Relaxed structures: CaMgY2O8

In CaMgY2O8, every Mg atom was replaced by Sr or Ba. Each began in the structure of CaMgY2O8, and the atoms and the lattice relaxed within its symmetry.

SrCaY2O8 (Cm), relaxed in PBEsol (VASP):
{"group": "Cm", "cell": {"a": 14.17, "b": 3.762, "c": 6.764, "beta": 112.56}, "sites": [["Ca", "2a", 0.0009, 0.5, 0.5007], ["O", "2a", 0.0446, 0, 0.6988], ["O", "2a", 0.0473, 0.5, 0.2216], ["O", "2a", 0.1892, 0, 0.1523], ["O", "2a", 0.1914, 0.5, 0.6544], ["O", "2a", 0.3227, 0.5, 0.0636], ["O", "2a", 0.3303, 0, 0.5502], ["O", "2a", 0.3657, 0, 0.7693], ["O", "2a", 0.3741, 0.5, 0.2812], ["Sr", "2a", 0.4916, 0.5, 0.9933], ["Y", "2a", 0.2091, 0, 0.8416], ["Y", "2a", 0.2124, 0.5, 0.3445]]}

BaCaY2O8 (Cm), relaxed in PBEsol (VASP):
{"group": "Cm", "cell": {"a": 14.573, "b": 3.77, "c": 6.854, "beta": 112.66}, "sites": [["Ba", "2a", 0.4892, 0.5, 0.9888], ["Ca", "2a", 0.0031, 0.5, 0.4994], ["O", "2a", 0.0485, 0, 0.6933], ["O", "2a", 0.0539, 0.5, 0.2355], ["O", "2a", 0.1897, 0, 0.1523], ["O", "2a", 0.1936, 0.5, 0.656], ["O", "2a", 0.3187, 0.5, 0.0689], ["O", "2a", 0.3326, 0, 0.5452], ["O", "2a", 0.3544, 0, 0.7583], ["O", "2a", 0.3716, 0.5, 0.2843], ["Y", "2a", 0.2087, 0, 0.8429], ["Y", "2a", 0.2153, 0.5, 0.3465]]}
